Relaxed structures: Sn2Si3

In Sn2Si3, every Sn atom was replaced by Ge or Pb. Each began in the structure of Sn2Si3, and the atoms and the lattice relaxed within its symmetry.

Sn2Si3 (R-3m), relaxed in r2SCAN (our DFT code):
{"group": "R-3m", "cell": {"a": 4.174, "c": 51.167}, "sites": [["Si", "6c", 0, 0, 0.1213], ["Si", "6c", 0, 0, 0.2806], ["Si", "6c", 0, 0, 0.3265], ["Sn", "6c", 0, 0, 0.0705], ["Sn", "6c", 0, 0, 0.4723]]}

Sn2Si3 (R-3m), relaxed in PBEsol (our DFT code):
{"group": "R-3m", "cell": {"a": 4.161, "c": 50.973}, "sites": [["Si", "6c", 0, 0, 0.1212], ["Si", "6c", 0, 0, 0.2807], ["Si", "6c", 0, 0, 0.3268], ["Sn", "6c", 0, 0, 0.0704], ["Sn", "6c", 0, 0, 0.4723]]}

Sn2Si3 (R-3m), relaxed in BEEF-vdW (VASP):
{"group": "R-3m", "cell": {"a": 4.217, "c": 51.714}, "sites": [["Si", "6c", 0, 0, 0.1209], ["Si", "6c", 0, 0, 0.281], ["Si", "6c", 0, 0, 0.3267], ["Sn", "6c", 0, 0, 0.0701], ["Sn", "6c", 0, 0, 0.4721]]}

Sn2Si3 (R-3m), relaxed in r2SCAN+rVV10 (our DFT code):
{"group": "R-3m", "cell": {"a": 4.161, "c": 51.022}, "sites": [["Si", "6c", 0, 0, 0.1213], ["Si", "6c", 0, 0, 0.2806], ["Si", "6c", 0, 0, 0.3266], ["Sn", "6c", 0, 0, 0.0705], ["Sn", "6c", 0, 0, 0.4723]]}

Sn2Si3 (R-3m), relaxed in LDA (CP2K):
{"group": "R-3m", "cell": {"a": 4.11, "c": 50.317}, "sites": [["Si", "6c", 0, 0, 0.1215], ["Si", "6c", 0, 0, 0.2803], ["Si", "6c", 0, 0, 0.3266], ["Sn", "6c", 0, 0, 0.0707], ["Sn", "6c", 0, 0, 0.4725]]}

Ge2Si3 (R-3m), relaxed in r2SCAN (our DFT code):
{"group": "R-3m", "cell": {"a": 3.908, "c": 47.828}, "sites": [["Ge", "6c", 0, 0, 0.0741], ["Ge", "6c", 0, 0, 0.4743], ["Si", "6c", 0, 0, 0.1243], ["Si", "6c", 0, 0, 0.2762], ["Si", "6c", 0, 0, 0.3254]]}

Ge2Si3 (R-3m), relaxed in PBEsol (our DFT code):
{"group": "R-3m", "cell": {"a": 3.904, "c": 47.766}, "sites": [["Ge", "6c", 0, 0, 0.074], ["Ge", "6c", 0, 0, 0.4743], ["Si", "6c", 0, 0, 0.1242], ["Si", "6c", 0, 0, 0.2762], ["Si", "6c", 0, 0, 0.3254]]}

Ge2Si3 (R-3m), relaxed in BEEF-vdW (VASP):
{"group": "R-3m", "cell": {"a": 3.945, "c": 48.302}, "sites": [["Ge", "6c", 0, 0, 0.0737], ["Ge", "6c", 0, 0, 0.4741], ["Si", "6c", 0, 0, 0.124], ["Si", "6c", 0, 0, 0.2766], ["Si", "6c", 0, 0, 0.3255]]}

Ge2Si3 (R-3m), relaxed in r2SCAN+rVV10 (our DFT code):
{"group": "R-3m", "cell": {"a": 3.899, "c": 47.719}, "sites": [["Ge", "6c", 0, 0, 0.0741], ["Ge", "6c", 0, 0, 0.4743], ["Si", "6c", 0, 0, 0.1243], ["Si", "6c", 0, 0, 0.2761], ["Si", "6c", 0, 0, 0.3254]]}

Ge2Si3 (R-3m), relaxed in LDA (CP2K):
{"group": "R-3m", "cell": {"a": 3.864, "c": 47.284}, "sites": [["Ge", "6c", 0, 0, 0.0741], ["Ge", "6c", 0, 0, 0.4744], ["Si", "6c", 0, 0, 0.1243], ["Si", "6c", 0, 0, 0.2761], ["Si", "6c", 0, 0, 0.3253]]}

Pb2Si3 (R-3m), relaxed in PBEsol (our DFT code):
{"group": "R-3m", "cell": {"a": 4.259, "c": 52.366}, "sites": [["Pb", "6c", 0, 0, 0.0692], ["Pb", "6c", 0, 0, 0.4716], ["Si", "6c", 0, 0, 0.12], ["Si", "6c", 0, 0, 0.2824], ["Si", "6c", 0, 0, 0.3272]]}

Pb2Si3 (R-3m), relaxed in BEEF-vdW (VASP):
{"group": "R-3m", "cell": {"a": 4.335, "c": 53.525}, "sites": [["Pb", "6c", 0, 0, 0.0687], ["Pb", "6c", 0, 0, 0.4713], ["Si", "6c", 0, 0, 0.1195], ["Si", "6c", 0, 0, 0.2831], ["Si", "6c", 0, 0, 0.3271]]}

Pb2Si3 (R-3m), relaxed in r2SCAN+rVV10 (our DFT code):
{"group": "R-3m", "cell": {"a": 4.258, "c": 52.252}, "sites": [["Pb", "6c", 0, 0, 0.0693], ["Pb", "6c", 0, 0, 0.4716], ["Si", "6c", 0, 0, 0.1202], ["Si", "6c", 0, 0, 0.2822], ["Si", "6c", 0, 0, 0.327]]}

Pb2Si3 (R-3m), relaxed in LDA (CP2K):
{"group": "R-3m", "cell": {"a": 4.183, "c": 51.147}, "sites": [["Pb", "6c", 0, 0, 0.0697], ["Pb", "6c", 0, 0, 0.472], ["Si", "6c", 0, 0, 0.1208], ["Si", "6c", 0, 0, 0.2815], ["Si", "6c", 0, 0, 0.327]]}

Pb2Si3 (R-3m), held on the lattice of Sn2Si3, relaxed in r2SCAN (our DFT code):
{"group": "R-3m", "cell": {"a": 4.174, "c": 51.168}, "sites": [["Pb", "6c", 0, 0, 0.0694], ["Pb", "6c", 0, 0, 0.4718], ["Si", "6c", 0, 0, 0.1203], ["Si", "6c", 0, 0, 0.2822], ["Si", "6c", 0, 0, 0.3272]]}

Pb2Si3 (R-3m), held on the lattice of Sn2Si3, relaxed in PBEsol (our DFT code):
{"group": "R-3m", "cell": {"a": 4.161, "c": 50.973}, "sites": [["Pb", "6c", 0, 0, 0.0692], ["Pb", "6c", 0, 0, 0.4718], ["Si", "6c", 0, 0, 0.1201], ["Si", "6c", 0, 0, 0.2824], ["Si", "6c", 0, 0, 0.3276]]}

Pb2Si3 (R-3m), held on the lattice of Sn2Si3, relaxed in BEEF-vdW (VASP):
{"group": "R-3m", "cell": {"a": 4.217, "c": 51.714}, "sites": [["Pb", "6c", 0, 0, 0.069], ["Pb", "6c", 0, 0, 0.4715], ["Si", "6c", 0, 0, 0.1199], ["Si", "6c", 0, 0, 0.2827], ["Si", "6c", 0, 0, 0.3274]]}

Pb2Si3 (R-3m), held on the lattice of Sn2Si3, relaxed in r2SCAN+rVV10 (our DFT code):
{"group": "R-3m", "cell": {"a": 4.161, "c": 51.023}, "sites": [["Pb", "6c", 0, 0, 0.0694], ["Pb", "6c", 0, 0, 0.4718], ["Si", "6c", 0, 0, 0.1203], ["Si", "6c", 0, 0, 0.2821], ["Si", "6c", 0, 0, 0.3273]]}

Pb2Si3 (R-3m), held on the lattice of Sn2Si3, relaxed in LDA (CP2K):
{"group": "R-3m", "cell": {"a": 4.11, "c": 50.319}, "sites": [["Pb", "6c", 0, 0, 0.0698], ["Pb", "6c", 0, 0, 0.4721], ["Si", "6c", 0, 0, 0.1208], ["Si", "6c", 0, 0, 0.2815], ["Si", "6c", 0, 0, 0.3272]]}
